Relaxed structures: InGaB2Sb4

In InGaB2Sb4, every Sb atom was replaced by P or As. Each began in the structure of InGaB2Sb4, and the atoms and the lattice relaxed within its symmetry.

InGaB2Sb4 (Amm2), relaxed in LDA (VASP):
{"group": "Amm2", "cell": {"a": 3.996, "b": 7.979, "c": 11.864}, "sites": [["B", "4d", 0, 0.2498, 0.2502], ["Ga", "2b", 0.5, 0, 0.9993], ["In", "2b", 0.5, 0, 0.5007], ["Sb", "2a", 0, 0, 0.1409], ["Sb", "2a", 0, 0, 0.6516], ["Sb", "4e", 0.5, 0.244, 0.8536]]}

InGaB2Sb4 (Amm2), relaxed in r2SCAN+SOC (our DFT code):
{"group": "Amm2", "cell": {"a": 4.046, "b": 8.106, "c": 11.991}, "sites": [["B", "4d", 0, 0.249, 0.7501], ["Ga", "2b", 0.5, 0, 0.999], ["In", "2b", 0.5, 0, 0.5004], ["Sb", "2a", 0, 0, 0.1404], ["Sb", "2a", 0, 0, 0.6511], ["Sb", "4e", 0.5, 0.2439, 0.8544]]}

InGaB2Sb4 (Amm2), relaxed in mBEEF (VASP):
{"group": "Amm2", "cell": {"a": 4.026, "b": 8.089, "c": 11.978}, "sites": [["B", "4d", 0, 0.2477, 0.2503], ["Ga", "2b", 0.5, 0, 0.9945], ["In", "2b", 0.5, 0, 0.5037], ["Sb", "2a", 0, 0, 0.1385], ["Sb", "2a", 0, 0, 0.6541], ["Sb", "4e", 0.5, 0.2479, 0.8543]]}

InGaB2Sb4 (Amm2), relaxed in HISS (our DFT code):
{"group": "Amm2", "cell": {"a": 4.021, "b": 8.055, "c": 11.844}, "sites": [["B", "4d", 0, 0.2493, 0.7502], ["Ga", "2b", 0.5, 0, 0.9977], ["In", "2b", 0.5, 0, 0.5019], ["Sb", "2a", 0, 0, 0.139], ["Sb", "2a", 0, 0, 0.6505], ["Sb", "4e", 0.5, 0.2457, 0.8552]]}

InGaB2P4 (Amm2), relaxed in mBEEF (VASP):
{"group": "Amm2", "cell": {"a": 3.535, "b": 7.078, "c": 10.693}, "sites": [["B", "4d", 0, 0.2467, 0.7502], ["Ga", "2b", 0.5, 0, 0.9998], ["In", "2b", 0.5, 0, 0.5], ["P", "2a", 0, 0, 0.1437], ["P", "2a", 0, 0, 0.6557], ["P", "4e", 0.5, 0.2419, 0.8502]]}

InGaB2As4 (Amm2), relaxed in r2SCAN (our DFT code):
{"group": "Amm2", "cell": {"a": 3.709, "b": 7.442, "c": 11.132}, "sites": [["As", "2a", 0, 0, 0.1418], ["As", "2a", 0, 0, 0.6541], ["As", "4e", 0.5, 0.2429, 0.8522], ["B", "4d", 0, 0.2474, 0.7503], ["Ga", "2b", 0.5, 0, 0.9988], ["In", "2b", 0.5, 0, 0.5004]]}

InGaB2As4 (Amm2), relaxed in LDA (VASP):
{"group": "Amm2", "cell": {"a": 3.667, "b": 7.357, "c": 11.021}, "sites": [["As", "2a", 0, 0, 0.1425], ["As", "2a", 0, 0, 0.6549], ["As", "4e", 0.5, 0.243, 0.8515], ["B", "4d", 0, 0.2487, 0.7502], ["Ga", "2b", 0.5, 0, 0.9988], ["In", "2b", 0.5, 0, 0.5005]]}

InGaB2As4 (Amm2), relaxed in r2SCAN+SOC (our DFT code):
{"group": "Amm2", "cell": {"a": 3.709, "b": 7.44, "c": 11.129}, "sites": [["As", "2a", 0, 0, 0.1418], ["As", "2a", 0, 0, 0.6541], ["As", "4e", 0.5, 0.2429, 0.8522], ["B", "4d", 0, 0.2474, 0.7503], ["Ga", "2b", 0.5, 0, 0.9988], ["In", "2b", 0.5, 0, 0.5005]]}

InGaB2As4 (Amm2), relaxed in mBEEF (VASP):
{"group": "Amm2", "cell": {"a": 3.696, "b": 7.425, "c": 11.12}, "sites": [["As", "2a", 0, 0, 0.1431], ["As", "2a", 0, 0, 0.6534], ["As", "4e", 0.5, 0.2422, 0.8518], ["B", "4d", 0, 0.2471, 0.7501], ["Ga", "2b", 0.5, 0, 0.0001], ["In", "2b", 0.5, 0, 0.4997]]}

InGaB2As4 (Amm2), relaxed in HISS (our DFT code):
{"group": "Amm2", "cell": {"a": 3.682, "b": 7.389, "c": 11.055}, "sites": [["As", "2a", 0, 0, 0.1423], ["As", "2a", 0, 0, 0.6537], ["As", "4e", 0.5, 0.243, 0.8521], ["B", "4d", 0, 0.2478, 0.7502], ["Ga", "2b", 0.5, 0, 0.999], ["In", "2b", 0.5, 0, 0.5003]]}
